Relaxed structures: In4N2PAs

The N and P atoms of In4N2PAs were arranged in different patterns on the sites that they share. All patterns used one cell of 16 atoms with 6 of these sites, and the atoms and the lattice relaxed.

In4N2PAs (Pmm2), relaxed in PBEsol (Quantum ESPRESSO):
{"group": "Pmm2", "cell": {"a": 3.852, "b": 7.754, "c": 5.486}, "sites": [["As", "1a", 0, 0, 0.2476], ["In", "1c", 0.5, 0, 0.5587], ["In", "1d", 0.5, 0.5, 0.5371], ["In", "2g", 0, 0.257, 0.9538], ["N", "2h", 0.5, 0.2542, 0.7494], ["P", "1b", 0, 0.5, 0.2501]]}

In4N2PAs (Aem2), relaxed in r2SCAN (VASP):
{"group": "Aem2", "cell": {"a": 7.873, "b": 7.769, "c": 10.78}, "sites": [["As", "4a", 0, 0, 0.3766], ["In", "4c", 0.0363, 0.25, 0.722], ["In", "4c", 0.4804, 0.25, 0.7695], ["In", "8d", 0.2839, 0.0253, 0.5016], ["N", "4b", 0.5, 0, 0.376], ["N", "4c", 0.2789, 0.25, 0.6253], ["P", "4c", 0.262, 0.25, 0.1273]]}

In4N2PAs (Aem2), relaxed in PBEsol (Quantum ESPRESSO):
{"group": "Aem2", "cell": {"a": 7.848, "b": 7.724, "c": 10.708}, "sites": [["As", "4a", 0, 0, 0.3771], ["In", "4c", 0.0387, 0.25, 0.7211], ["In", "4c", 0.4812, 0.25, 0.7698], ["In", "8d", 0.2848, 0.0255, 0.5016], ["N", "4b", 0.5, 0, 0.3757], ["N", "4c", 0.281, 0.25, 0.6252], ["P", "4c", 0.2601, 0.25, 0.1278]]}

In4N2PAs (Pm), relaxed in r2SCAN (VASP):
{"group": "Pm", "cell": {"a": 5.386, "b": 3.87, "c": 7.897, "beta": 90.04}, "sites": [["As", "1a", 0.2448, 0, 0.9854], ["In", "1a", 0.0404, 0, 0.2844], ["In", "1a", 0.9584, 0, 0.7166], ["In", "1b", 0.4592, 0.5, 0.5282], ["In", "1b", 0.559, 0.5, 0.9707], ["N", "1a", 0.2467, 0, 0.5212], ["N", "1b", 0.7466, 0.5, 0.7258], ["P", "1b", 0.745, 0.5, 0.2678]]}

In4N2PAs (Pm), relaxed in PBEsol (Quantum ESPRESSO):
{"group": "Pm", "cell": {"a": 5.372, "b": 3.834, "c": 7.868, "beta": 90.06}, "sites": [["As", "1a", 0.2433, 0, 0.986], ["In", "1a", 0.0418, 0, 0.2858], ["In", "1a", 0.9576, 0, 0.7159], ["In", "1b", 0.4584, 0.5, 0.5285], ["In", "1b", 0.5624, 0.5, 0.9696], ["N", "1a", 0.2467, 0, 0.5222], ["N", "1b", 0.7465, 0.5, 0.7246], ["P", "1b", 0.7434, 0.5, 0.2675]]}

In4N2PAs (Amm2), relaxed in r2SCAN (VASP):
{"group": "Amm2", "cell": {"a": 7.86, "b": 7.773, "c": 10.897}, "sites": [["As", "4d", 0, 0.2434, 0.1272], ["In", "2a", 0, 0, 0.4834], ["In", "2a", 0, 0, 0.9598], ["In", "2b", 0.5, 0, 0.0097], ["In", "2b", 0.5, 0, 0.5304], ["In", "8f", 0.2829, 0.2278, 0.7522], ["N", "4c", 0.2707, 0, 0.8751], ["N", "4e", 0.5, 0.2482, 0.6276], ["P", "4c", 0.2718, 0, 0.3741]]}

In4N2PAs (Amm2), relaxed in PBEsol (Quantum ESPRESSO):
{"group": "Amm2", "cell": {"a": 7.827, "b": 7.7, "c": 10.876}, "sites": [["As", "4d", 0, 0.2401, 0.128], ["In", "2a", 0, 0, 0.4841], ["In", "2a", 0, 0, 0.9556], ["In", "2b", 0.5, 0, 0.0095], ["In", "2b", 0.5, 0, 0.5316], ["In", "8f", 0.2838, 0.2278, 0.7521], ["N", "4c", 0.2713, 0, 0.8749], ["N", "4e", 0.5, 0.2494, 0.6275], ["P", "4c", 0.2723, 0, 0.3751]]}
